Relaxed structures: GeSiO4

In GeSiO4, every Ge atom was replaced by Ti or Sn. Each began in the structure of GeSiO4, and the atoms and the lattice relaxed within its symmetry.

TiSiO4 (P63mc), relaxed in PBEsol (VASP):
{"group": "P6_3mc", "cell": {"a": 5.594, "c": 9.121}, "sites": [["O", "2b", "1/3", "2/3", 0.2408], ["O", "6c", 0.0167, 0.5084, 0.003], ["Si", "2b", "1/3", "2/3", 0.0624], ["Ti", "2b", "1/3", "2/3", 0.4378]]}

SnSiO4 (P63mc), unstable to distortion according to a learned potential, relaxed in PBEsol (VASP):
{"group": "P6_3mc", "cell": {"a": 5.754, "c": 9.379}, "sites": [["O", "2b", "1/3", "2/3", 0.2347], ["O", "6c", 0.0278, 0.5139, 0.0049], ["Si", "2b", "1/3", "2/3", 0.0625], ["Sn", "2b", "1/3", "2/3", 0.438]]}

SnSiO4 (P63mc), held on the lattice of GeSiO4, relaxed in PBEsol (VASP):
{"group": "P6_3mc", "cell": {"a": 5.434, "c": 8.868}, "sites": [["O", "2b", "1/3", "2/3", 0.2358], ["O", "6c", 0.0274, 0.5137, 0.0042], ["Si", "2b", "1/3", "2/3", 0.0631], ["Sn", "2b", "1/3", "2/3", 0.4386]]}
